Monoclinic PbGe3Se2Te2 from first principles

PbGe3Se2Te2 was built from SnGe3Se2Te2 (Cm; itself made from GeTe by substitution) by replacing Sn by Pb.

How was it computed?
The geometry is from PBEsol (our DFT code, 420 eV cutoff) under symmetry constraints. Values from the hybrid HSE06 (our DFT code), the machine-learned potential PET-OMat-S and r2SCAN (our DFT code) follow a separate relaxation.

Computing times, on virtual CPUs of a shared AMD EPYC server
Method | k-points | One run
PBEsol (our DFT code) | 9×9×5 | 3.4 min on 1 CPU
r2SCAN (our DFT code) | 9×9×5 | 1.7 min on 2 CPUs
HSE06 (our DFT code) | 9×9×5 | 2.1 min on 16 CPUs
HISS (our DFT code) | 9×9×5 | 2.1 min on 16 CPUs
HSE06 (VASP) | 5×5×3 | not given
PET-OMat-S | n/a | under 1 s on 1 CPU
One run is the wall time to compute the 8-atom cell from scratch, at fixed geometry with those k-points, plus any analysis of its bands, orbitals and charges, which differs between methods.

Spin-orbit coupling is left out of the properties listed below, though the crystal holds Pb and Te.

Where are the atoms?
The crystal is monoclinic (Cm). Its primitive cell in fractional coordinates:
a, b, c = 7.288, 7.288, 7.235 Å; α, β, γ = 99.3°, 99.3°, 32.98°
Ge 0.9998 0.9998 0.9977
Ge 0.7728 0.7728 0.2498
Ge 0.504 0.504 0.4824
Se 0.8782 0.8782 0.5829
Se 0.3725 0.3725 0.1305
Pb 0.2673 0.2673 0.7448
Te 0.6077 0.6077 0.86
Te 0.1186 0.1186 0.3469

Ge has 3 Se at 2.60 to 3.19 and 3 Te at 2.78 to 3.33 Å.

What is known of its stability?
The polar vibrations of monochalcogenides of Ge, Sn or Pb are sensitive to the pseudopotential, the basis and, with a narrow gap or none, the k-mesh. Under one functional, two programs can differ on them by tens of cm⁻¹, and even on whether the cell is stable, so a difference between methods needn't come from the functional. At 0 K, PBEsol finds no imaginary vibration at the zone centre.

What does the calculation predict?
Property | PBEsol | HSE06 | PET-OMat-S | r2SCAN
Band gap (eV) | 0.38 | 0.90 | n/a | 0.74
Formation energy (eV/atom) | −0.219 | −0.199 | −0.226 | −0.200
Volume per atom (Å³) | 25.78 | 27.37 | 28.11 | 27.82
Bulk modulus (GPa) | n/a | n/a | 30 | n/a
Harmonic-mean electron mass (m_e) | n/a | 0.211 | n/a | n/a
Highest TO phonon at Γ (cm⁻¹) | 173 | n/a | 175 | 188

In PBEsol the gap is nearly direct; the valence edge is mainly Te p, Ge s and Se p.